Crystal record: Ta2WN3 (R32)

Ta2WN3 was modelled from WN (P-6m2) by replacing 66.7% of the W by Ta in an ordered pattern.

VASP relaxed the cell in PBEsol, with PBE PAW potentials (N, Ta_pv, W_sv), a 520 eV cutoff, Gaussian smearing of 0.1 eV. A copy was also relaxed with the machine-learned potential MACE-MPA-0.

Computing times, on virtual CPUs of a shared server
Method | k-points | One run
PBEsol (VASP) | 10×10×10 | 1.8 min on 1 CPU
r2SCAN (VASP) | 10×10×10 | 2.5 min on 2 CPUs
MACE-MPA-0 | n/a | under 1 s on 1 CPU
One run is the wall time to compute the 6-atom cell from scratch, at fixed geometry with those k-points, plus any analysis of its bands, orbitals and charges, which differs between methods.

The density of states is a broadened average over interpolated bands, and can be 20% or more from the value at the Fermi level itself.

Property | PBEsol | MACE-MPA-0
Formation energy (eV/atom) | −1.017 | −0.800
Volume per atom (Å³) | 10.45 | 10.49
Bulk modulus (GPa) | n/a | 372
Density of states within 0.4 eV of E_F (states/eV per atom) | 0.32 | n/a

It has no band gap in PBEsol, and the states at the Fermi level are mainly Ta d and W d.

At 0 K, MACE-MPA-0 finds no imaginary vibration in a supercell of 48 atoms. Its PBEsol energy of mixing from WN and TaN in the P-6m2 structure is −13 meV/atom.

The crystal is trigonal, R32 (No. 155, hexagonal axes), with a = 5.032 Å, c = 8.579 Å. Its sites are N 9e (0, 0.6670, 1/2); Ta 6c (0, 0, 0.333); W 3a (0, 0, 0).